Magnetic moments of LaY3Mn4O12 (P-42m)

The starting structure is that of LaPr3Al4O12 (P-42m), with Al replaced by Mn, and Pr replaced by Y.

VASP relaxed the atoms and the lattice in PBE+U, with PBE PAW potentials (O, Mn_pv, Y_sv, La), a 520 eV cutoff, Gaussian smearing of 0.05 eV, U = 3.9 eV on Mn d and 4×4×3 k-points along the computed cell's own vectors. r2SCAN was run once at that geometry, with no U, from the same starting spins. The spins are collinear and spin–orbit coupling is left out, so no moment has an orbital part. An atom's moment is the part within a sphere round it, so the atoms' moments needn't add up to the cell's. In a test, such moments on V to Ni lay typically 0.2 to 0.4 μB from measured ordered moments. In a test, a search of spin orders like the one below ended with antiparallel spins for three in four known antiferromagnets, and with parallel ones for seven in eight ferromagnets.

Computing times, on virtual CPUs of a shared Intel Xeon server
Method | k-points | Work | Runs | Total CPU time
PBE+U (VASP) | 4×4×3 | 1 cell of 20 atoms, relaxed | 8 | 2.4 h
r2SCAN (VASP) | 4×4×3 | 1 cell of 20 atoms, fixed geometry | 1 | 36 min
A total includes any relaxation, mostly from another method's geometry, and further runs for band edges, spin states, other properties or references, whose cells and meshes can differ.

A machine-learned potential finds that the relaxed structure, once disturbed, distorts and gains about 69 meV per atom or more. In a metal, r2SCAN tends to overstate moments. The PBE+U formation energy is against the pure elements, each relaxed by the same method but with no U on Mn. It includes the fitted corrections of Wang et al. (2021) that the Materials Project uses: −0.687 eV for each O and −1.668 eV for each Mn. In a test on known compounds, such values lay typically 0.05 eV per atom from measured enthalpies, and over 0.18 in one case of ten. It doesn't show whether the crystal is stable against other compounds.

Property | Method and value
Net spin moment of the 20-atom cell | PBE+U gives 16.00 μB, r2SCAN gives 16.00 μB
Formation energy | PBE+U gives −2.916 eV/atom
Volume | PBE+U gives 11.73 Å³ per atom

In PBE+U the state given has parallel spins, and no gap or one of under 0.1 eV. Its spins started with sizes of 5 μB on Mn. The crystal was first relaxed from a start with parallel spins, and two other patterns of signs were then tried at that geometry. The first state is the one given. The nearest other had antiparallel spins that cancel, and lay 166 meV per atom of Mn above it. An order that wasn't tried may lie lower. The relaxation kept the symmetry of the atoms and their starting spins. Any distortions of under 0.02 Å were then averaged out.

The crystal is tetragonal, P-42m (No. 111), with a = 5.477 Å, c = 7.821 Å. These and the sites are of the conventional cell, and the computed one has 20 atoms.

Element | Site | Position | Spin moment in PBE+U (μB) | Spin moment in r2SCAN (μB)
O | 4n | 0.3244, 0.3244, 0.2520 | −0.04 | 0.02
O | 4n | 0.1802, 0.1802, 0.7620 | −0.03 | 0.02
O | 2e | 0, 1/2, 0 | −0.02 | 0.03
O | 2f | 0, 1/2, 1/2 | −0.01 | 0.04
Mn | 4m | 0, 1/2, 0.2477 | 3.95 | 3.77
Y | 1a | 0, 0, 0 | 0.03 | 0.03
Y | 1b | 1/2, 1/2, 1/2 | 0.03 | 0.02
Y | 1d | 1/2, 1/2, 0 | 0.03 | 0.02
La | 1c | 0, 0, 1/2 | 0.02 | 0.01